Relaxed structures: Ti3MoCN

In Ti3MoCN, every Mo atom was replaced by V, Ru or W. Each began in the structure of Ti3MoCN, and the atoms and the lattice relaxed within its symmetry.

Ti3VCN (Imm2), relaxed in r2SCAN:
{"group": "Imm2", "cell": {"a": 4.06, "b": 4.218, "c": 8.737}, "sites": [["C", "2b", 0, 0.5, 0.2509], ["N", "2a", 0, 0, 0.0011], ["Ti", "2a", 0, 0, 0.2333], ["Ti", "2a", 0, 0, 0.7696], ["Ti", "2b", 0, 0.5, 0.0152], ["V", "2b", 0, 0.5, 0.4799]]}

Ti3VCN (Imm2), relaxed in PBEsol:
{"group": "Imm2", "cell": {"a": 4.042, "b": 4.184, "c": 8.661}, "sites": [["C", "2b", 0, 0.5, 0.2511], ["N", "2a", 0, 0, 0.0011], ["Ti", "2a", 0, 0, 0.2337], ["Ti", "2a", 0, 0, 0.7688], ["Ti", "2b", 0, 0.5, 0.0148], ["V", "2b", 0, 0.5, 0.4806]]}

Ti3RuCN (Imm2), relaxed in PBEsol:
{"group": "Imm2", "cell": {"a": 4.137, "b": 4.155, "c": 8.537}, "sites": [["C", "2b", 0, 0.5, 0.2458], ["N", "2a", 0, 0, 0.0052], ["Ru", "2b", 0, 0.5, 0.4813], ["Ti", "2a", 0, 0, 0.237], ["Ti", "2a", 0, 0, 0.7668], ["Ti", "2b", 0, 0.5, 0.0139]]}

Ti3WCN (Imm2), relaxed in r2SCAN:
{"group": "Imm2", "cell": {"a": 4.132, "b": 4.266, "c": 8.696}, "sites": [["C", "2b", 0, 0.5, 0.2483], ["N", "2a", 0, 0, 0.0013], ["Ti", "2a", 0, 0, 0.2377], ["Ti", "2a", 0, 0, 0.7652], ["Ti", "2b", 0, 0.5, 0.015], ["W", "2b", 0, 0.5, 0.4825]]}

Ti3WCN (Imm2), relaxed in PBEsol:
{"group": "Imm2", "cell": {"a": 4.119, "b": 4.229, "c": 8.623}, "sites": [["C", "2b", 0, 0.5, 0.2483], ["N", "2a", 0, 0, 0.0012], ["Ti", "2a", 0, 0, 0.2377], ["Ti", "2a", 0, 0, 0.7646], ["Ti", "2b", 0, 0.5, 0.0144], ["W", "2b", 0, 0.5, 0.4838]]}
